Relaxed structures: Cu2SSe

The amount of Sb in Cu2SSe was varied, by putting it in place of one Se atom (site 3 of 3) in cells of 36 and 24 atoms. In each cell the atoms and the lattice relaxed.

Sb substituting for Se (site 3 of 3) in Cu2SSe (P3m1), 11.1% Sb, relaxed in PBE (VASP):
{"group": "P31m", "cell": {"a": 6.702, "c": 17.316}, "sites": [["Cu", "1a", 0, 0, 0.2194], ["Cu", "1a", 0, 0, 0.5888], ["Cu", "1a", 0, 0, 0.8818], ["Cu", "2b", "1/3", "2/3", 0.2144], ["Cu", "2b", "1/3", "2/3", 0.593], ["Cu", "2b", "1/3", "2/3", 0.8879], ["Cu", "3c", 0, 0.332, 0.4002], ["Cu", "3c", 0, 0.3326, 0.1101], ["Cu", "3c", 0, 0.3453, 0.798], ["S", "3c", 0, 0.6649, 0.4347], ["S", "3c", 0, 0.666, 0.5588], ["S", "3c", 0, 0.6662, 0.0716], ["Sb", "1a", 0, 0, 0.7346], ["Se", "2b", "1/3", "2/3", 0.742], ["Se", "3c", 0, 0.3352, 0.2568], ["Se", "3c", 0, 0.6701, 0.9366]]}

Sb substituting for Se (site 3 of 3) in Cu2SSe (P3m1), 16.7% Sb, relaxed in PBE (VASP):
24
Lattice="1.9364 -3.3539 0 -3.8728 0 0 0 0 -34.7219" pbc="T T T"
Se 0 0 -33.553
Cu -1.936 -1.118 -32.68
Cu 0 -2.236 -30.951
Se -1.936 -1.118 -30.215
Cu -1.936 -1.118 -27.713
S 0 0 -27.139
S 0 0 -25
Cu 0 -2.236 -24.397
Se 0 -2.236 -21.916
Cu -1.936 -1.118 -21.227
Cu 0 -2.236 -19.36
S 0 0 -18.716
Se 0 0 -16.352
Cu -1.936 -1.118 -15.462
Cu 0 -2.236 -14.127
Sb -1.936 -1.118 -12.792
Cu -1.936 -1.118 -10.181
S 0 0 -9.593
S 0 0 -7.441
Cu 0 -2.236 -6.85
Se 0 -2.236 -4.36
Cu -1.936 -1.118 -3.675
Cu 0 -2.236 -1.823
S 0 0 -1.143
